Computed properties of Na2InSn (P63/mmc)

This crystal was modelled from Na2MgSn (P63/mmc) by replacing Mg by In.

How was it computed?
VASP relaxed the cell in PBE, with PBE PAW potentials (Na_pv, In_d, Sn_d), a 450 eV cutoff, Gaussian smearing of 0.1 eV. A copy was also relaxed with the machine-learned potential MACE-MPA-0.

Computing times, on virtual CPUs of a shared server
Method | k-points | One run
PBE (VASP) | 8×8×4 | 3.2 min on 1 CPU
r2SCAN (VASP) | 8×8×4 | 4.4 min on 4 CPUs
MACE-MPA-0 | n/a | under 1 s on 1 CPU
One run is the wall time to compute the 8-atom cell from scratch, at fixed geometry with those k-points, plus any analysis of its bands, orbitals and charges, which differs between methods.

A machine-learned potential finds that this structure, once disturbed, distorts and gains at least 29 meV per atom. The density of states is a broadened average over interpolated bands, and can be 20% or more from the value at the Fermi level itself.

What does the calculation predict?
Property | Method and value
Formation energy (eV/atom) | PBE gives −0.137, MACE-MPA-0 gives −0.143
Volume per atom (Å³) | PBE gives 29.80, MACE-MPA-0 gives 29.46
Bulk modulus (GPa) | MACE-MPA-0 gives 21
Density of states at E_F (states/eV per atom) | PBE gives 0.51
Highest phonon at Γ (cm⁻¹) | PBE gives 162, MACE-MPA-0 gives 157

It has no band gap in PBE.

What is known of its stability?
At 0 K, PBE finds it unstable, with imaginary vibration at the zone centre (down to 45i cm⁻¹).

Where are the atoms?
Hexagonal, P63/mmc (No. 194), with a = 5.246 Å, c = 10.004 Å
Na 4f (2/3, 1/3, 0.0781)
In 2b (0, 0, 1/4)
Sn 2c (1/3, 2/3, 1/4)